Relaxed structures: NbMoCoAl9

In NbMoCoAl9, one Al atom in 27 (site 3 of 4) was replaced by Zn, Ga or Ag. All runs used one cell of 36 atoms, in which the atoms and the lattice relaxed.

NbMoCoAl9 (P312), relaxed in r2SCAN:
{"group": "P312", "cell": {"a": 4.888, "c": 8.702}, "sites": [["Al", "1a", 0, 0, 0], ["Al", "1d", "1/3", "2/3", 0.5], ["Al", "1e", "2/3", "1/3", 0], ["Al", "6l", 0.3285, 0.0055, 0.2586], ["Co", "1b", 0, 0, 0.5], ["Mo", "1f", "2/3", "1/3", 0.5], ["Nb", "1c", "1/3", "2/3", 0]]}

NbMoCoAl9 (P312), relaxed in r2SCAN+SOC:
{"group": "P312", "cell": {"a": 4.889, "c": 8.701}, "sites": [["Al", "1a", 0, 0, 0], ["Al", "1d", "1/3", "2/3", 0.5], ["Al", "1e", "2/3", "1/3", 0], ["Al", "6l", 0.3284, 0.0054, 0.2586], ["Co", "1b", 0, 0, 0.5], ["Mo", "1f", "2/3", "1/3", 0.5], ["Nb", "1c", "1/3", "2/3", 0]]}

NbMoCoAl9 (P312), relaxed in HSE03:
{"group": "P312", "cell": {"a": 4.901, "c": 8.685}, "sites": [["Al", "1a", 0, 0, 0], ["Al", "1d", "1/3", "2/3", 0.5], ["Al", "1e", "2/3", "1/3", 0], ["Al", "6l", 0.3295, 0.0054, 0.2589], ["Co", "1b", 0, 0, 0.5], ["Mo", "1f", "2/3", "1/3", 0.5], ["Nb", "1c", "1/3", "2/3", 0]]}

NbMoCoAl9 (P312), relaxed in HSE06:
{"group": "P312", "cell": {"a": 4.898, "c": 8.675}, "sites": [["Al", "1a", 0, 0, 0], ["Al", "1d", "1/3", "2/3", 0.5], ["Al", "1e", "2/3", "1/3", 0], ["Al", "6l", 0.3295, 0.0055, 0.2589], ["Co", "1b", 0, 0, 0.5], ["Mo", "1f", "2/3", "1/3", 0.5], ["Nb", "1c", "1/3", "2/3", 0]]}

Zn substituting for Al (site 3 of 4) in NbMoCoAl9 (P312), 1 in 27, relaxed in r2SCAN:
{"group": "R32", "cell": {"a": 8.466, "c": 26.064}, "sites": [["Al", "6c", 0, 0, 0.3333], ["Al", "9d", 0, 0.6689, 0], ["Al", "9e", 0, 0.3352, 0.5], ["Al", "18f", 0.1041, 0.8872, 0.2472], ["Al", "18f", 0.105, 0.8884, 0.9143], ["Al", "18f", 0.1066, 0.8898, 0.5806], ["Co", "3b", 0, 0, 0.5], ["Co", "6c", 0, 0, 0.1651], ["Mo", "9e", 0, 0.6678, 0.5], ["Nb", "9d", 0, 0.3366, 0], ["Zn", "3a", 0, 0, 0]]}

Zn substituting for Al (site 3 of 4) in NbMoCoAl9 (P312), 1 in 27, relaxed in PBEsol:
{"group": "R32", "cell": {"a": 8.467, "c": 26.005}, "sites": [["Al", "6c", 0, 0, 0.3333], ["Al", "9d", 0, 0.6692, 0], ["Al", "9e", 0, 0.3356, 0.5], ["Al", "18f", 0.1047, 0.8875, 0.2471], ["Al", "18f", 0.1055, 0.8886, 0.9142], ["Al", "18f", 0.1074, 0.8904, 0.5804], ["Co", "3b", 0, 0, 0.5], ["Co", "6c", 0, 0, 0.1652], ["Mo", "9e", 0, 0.6681, 0.5], ["Nb", "9d", 0, 0.3365, 0], ["Zn", "3a", 0, 0, 0]]}

Zn substituting for Al (site 3 of 4) in NbMoCoAl9 (P312), 1 in 27, relaxed in r2SCAN+SOC:
{"group": "R32", "cell": {"a": 8.467, "c": 26.066}, "sites": [["Al", "6c", 0, 0, 0.3333], ["Al", "9d", 0, 0.6689, 0], ["Al", "9e", 0, 0.3355, 0.5], ["Al", "18f", 0.1041, 0.8872, 0.2472], ["Al", "18f", 0.1049, 0.8883, 0.9143], ["Al", "18f", 0.1068, 0.89, 0.5806], ["Co", "3b", 0, 0, 0.5], ["Co", "6c", 0, 0, 0.1651], ["Mo", "9e", 0, 0.668, 0.5], ["Nb", "9d", 0, 0.3365, 0], ["Zn", "3a", 0, 0, 0]]}

Zn substituting for Al (site 3 of 4) in NbMoCoAl9 (P312), 1 in 27, relaxed in HSE03:
{"group": "R32", "cell": {"a": 8.497, "c": 26.003}, "sites": [["Al", "6c", 0, 0, 0.3332], ["Al", "9d", 0, 0.6699, 0], ["Al", "9e", 0, 0.3342, 0.5], ["Al", "18f", 0.1038, 0.8863, 0.2472], ["Al", "18f", 0.1061, 0.8887, 0.5807], ["Al", "18f", 0.1063, 0.889, 0.9142], ["Co", "3b", 0, 0, 0.5], ["Co", "6c", 0, 0, 0.1653], ["Mo", "9e", 0, 0.6674, 0.5], ["Nb", "9d", 0, 0.3382, 0], ["Zn", "3a", 0, 0, 0]]}

Zn substituting for Al (site 3 of 4) in NbMoCoAl9 (P312), 1 in 27, relaxed in HSE06:
{"group": "R32", "cell": {"a": 8.493, "c": 25.967}, "sites": [["Al", "6c", 0, 0, 0.3332], ["Al", "9d", 0, 0.67, 0], ["Al", "9e", 0, 0.3343, 0.5], ["Al", "18f", 0.1037, 0.8861, 0.2472], ["Al", "18f", 0.1061, 0.8887, 0.5807], ["Al", "18f", 0.1061, 0.8889, 0.9142], ["Co", "3b", 0, 0, 0.5], ["Co", "6c", 0, 0, 0.1654], ["Mo", "9e", 0, 0.6676, 0.5], ["Nb", "9d", 0, 0.3383, 0], ["Zn", "3a", 0, 0, 0]]}

Ga substituting for Al (site 3 of 4) in NbMoCoAl9 (P312), 1 in 27, relaxed in r2SCAN:
{"group": "R32", "cell": {"a": 8.472, "c": 26.083}, "sites": [["Al", "6c", 0, 0, 0.3334], ["Al", "9d", 0, 0.6642, 0], ["Al", "9e", 0, 0.3374, 0.5], ["Al", "18f", 0.1029, 0.8854, 0.9138], ["Al", "18f", 0.1059, 0.8888, 0.2472], ["Al", "18f", 0.1086, 0.8913, 0.5805], ["Co", "3b", 0, 0, 0.5], ["Co", "6c", 0, 0, 0.1654], ["Ga", "3a", 0, 0, 0], ["Mo", "9e", 0, 0.6704, 0.5], ["Nb", "9d", 0, 0.3313, 0]]}

Ga substituting for Al (site 3 of 4) in NbMoCoAl9 (P312), 1 in 27, relaxed in PBEsol:
{"group": "R32", "cell": {"a": 8.472, "c": 26.03}, "sites": [["Al", "6c", 0, 0, 0.3334], ["Al", "9d", 0, 0.6646, 0], ["Al", "9e", 0, 0.3369, 0.5], ["Al", "18f", 0.1039, 0.8861, 0.9137], ["Al", "18f", 0.1065, 0.8891, 0.247], ["Al", "18f", 0.1088, 0.2177, 0.5804], ["Co", "3b", 0, 0, 0.5], ["Co", "6c", 0, 0, 0.1656], ["Ga", "3a", 0, 0, 0], ["Mo", "9e", 0, 0.67, 0.5], ["Nb", "9d", 0, 0.3314, 0]]}

Ga substituting for Al (site 3 of 4) in NbMoCoAl9 (P312), 1 in 27, relaxed in r2SCAN+SOC:
{"group": "R32", "cell": {"a": 8.472, "c": 26.083}, "sites": [["Al", "6c", 0, 0, 0.3334], ["Al", "9d", 0, 0.6641, 0], ["Al", "9e", 0, 0.3376, 0.5], ["Al", "18f", 0.1028, 0.8854, 0.9138], ["Al", "18f", 0.1059, 0.8889, 0.2472], ["Al", "18f", 0.1086, 0.2174, 0.5805], ["Co", "3b", 0, 0, 0.5], ["Co", "6c", 0, 0, 0.1655], ["Ga", "3a", 0, 0, 0], ["Mo", "9e", 0, 0.6705, 0.5], ["Nb", "9d", 0, 0.3312, 0]]}

Ga substituting for Al (site 3 of 4) in NbMoCoAl9 (P312), 1 in 27, relaxed in HSE03:
{"group": "R32", "cell": {"a": 8.497, "c": 26.033}, "sites": [["Al", "6c", 0, 0, 0.3335], ["Al", "9d", 0, 0.6641, 0], ["Al", "9e", 0, 0.3401, 0.5], ["Al", "18f", 0.1016, 0.8838, 0.9136], ["Al", "18f", 0.1061, 0.8882, 0.2471], ["Al", "18f", 0.1074, 0.2182, 0.5804], ["Co", "3b", 0, 0, 0.5], ["Co", "6c", 0, 0, 0.1654], ["Ga", "3a", 0, 0, 0], ["Mo", "9e", 0, 0.6737, 0.5], ["Nb", "9d", 0, 0.3313, 0]]}

Ga substituting for Al (site 3 of 4) in NbMoCoAl9 (P312), 1 in 27, relaxed in HSE06:
{"group": "R32", "cell": {"a": 8.493, "c": 25.998}, "sites": [["Al", "6c", 0, 0, 0.3335], ["Al", "9d", 0, 0.664, 0], ["Al", "9e", 0, 0.3412, 0.5], ["Al", "18f", 0.1008, 0.8832, 0.9136], ["Al", "18f", 0.1059, 0.8881, 0.2471], ["Al", "18f", 0.1068, 0.2182, 0.5805], ["Co", "3b", 0, 0, 0.5], ["Co", "6c", 0, 0, 0.1653], ["Ga", "3a", 0, 0, 0], ["Mo", "9e", 0, 0.675, 0.5], ["Nb", "9d", 0, 0.3312, 0]]}

Ag substituting for Al (site 3 of 4) in NbMoCoAl9 (P312), 1 in 27, relaxed in r2SCAN:
{"group": "R32", "cell": {"a": 8.477, "c": 26.164}, "sites": [["Ag", "3a", 0, 0, 0], ["Al", "6c", 0, 0, 0.3333], ["Al", "9d", 0, 0.6662, 0], ["Al", "9e", 0, 0.3362, 0.5], ["Al", "18f", 0.1037, 0.887, 0.247], ["Al", "18f", 0.1054, 0.8869, 0.9131], ["Al", "18f", 0.1078, 0.2157, 0.5803], ["Co", "3b", 0, 0, 0.5], ["Co", "6c", 0, 0, 0.1646], ["Mo", "9e", 0, 0.6703, 0.5], ["Nb", "9d", 0, 0.3385, 0]]}

Ag substituting for Al (site 3 of 4) in NbMoCoAl9 (P312), 1 in 27, relaxed in PBEsol:
{"group": "R32", "cell": {"a": 8.478, "c": 26.08}, "sites": [["Ag", "3a", 0, 0, 0], ["Al", "6c", 0, 0, 0.3332], ["Al", "9d", 0, 0.6681, 0], ["Al", "9e", 0, 0.3351, 0.5], ["Al", "18f", 0.1038, 0.8868, 0.2469], ["Al", "18f", 0.1069, 0.8884, 0.9132], ["Al", "18f", 0.1076, 0.8918, 0.5802], ["Co", "3b", 0, 0, 0.5], ["Co", "6c", 0, 0, 0.1648], ["Mo", "9e", 0, 0.6693, 0.5], ["Nb", "9d", 0, 0.3398, 0]]}

Ag substituting for Al (site 3 of 4) in NbMoCoAl9 (P312), 1 in 27, relaxed in r2SCAN+SOC:
{"group": "R32", "cell": {"a": 8.477, "c": 26.158}, "sites": [["Ag", "3a", 0, 0, 0], ["Al", "6c", 0, 0, 0.3334], ["Al", "9d", 0, 0.6645, 0], ["Al", "9e", 0, 0.3393, 0.5], ["Al", "18f", 0.1027, 0.8847, 0.9131], ["Al", "18f", 0.1042, 0.8874, 0.247], ["Al", "18f", 0.1058, 0.2159, 0.5802], ["Co", "3b", 0, 0, 0.5], ["Co", "6c", 0, 0, 0.1645], ["Mo", "9e", 0, 0.6726, 0.5], ["Nb", "9d", 0, 0.3368, 0]]}

Ag substituting for Al (site 3 of 4) in NbMoCoAl9 (P312), 1 in 27, relaxed in HSE03:
{"group": "R32", "cell": {"a": 8.51, "c": 26.069}, "sites": [["Ag", "3a", 0, 0, 0], ["Al", "6c", 0, 0, 0.3332], ["Al", "9d", 0, 0.6685, 0], ["Al", "9e", 0, 0.3379, 0.5], ["Al", "18f", 0.1029, 0.8852, 0.247], ["Al", "18f", 0.1044, 0.8863, 0.9132], ["Al", "18f", 0.1074, 0.2166, 0.5804], ["Co", "3b", 0, 0, 0.5], ["Co", "6c", 0, 0, 0.1647], ["Mo", "9e", 0, 0.6723, 0.5], ["Nb", "9d", 0, 0.3412, 0]]}

Ag substituting for Al (site 3 of 4) in NbMoCoAl9 (P312), 1 in 27, relaxed in HSE06:
{"group": "R32", "cell": {"a": 8.51, "c": 26.009}, "sites": [["Ag", "3a", 0, 0, 0], ["Al", "6c", 0, 0, 0.3332], ["Al", "9d", 0, 0.6697, 0], ["Al", "9e", 0, 0.3374, 0.5], ["Al", "18f", 0.1024, 0.8846, 0.2471], ["Al", "18f", 0.1048, 0.887, 0.9134], ["Al", "18f", 0.1081, 0.2167, 0.5805], ["Co", "3b", 0, 0, 0.5], ["Co", "6c", 0, 0, 0.1649], ["Mo", "9e", 0, 0.6721, 0.5], ["Nb", "9d", 0, 0.3425, 0]]}
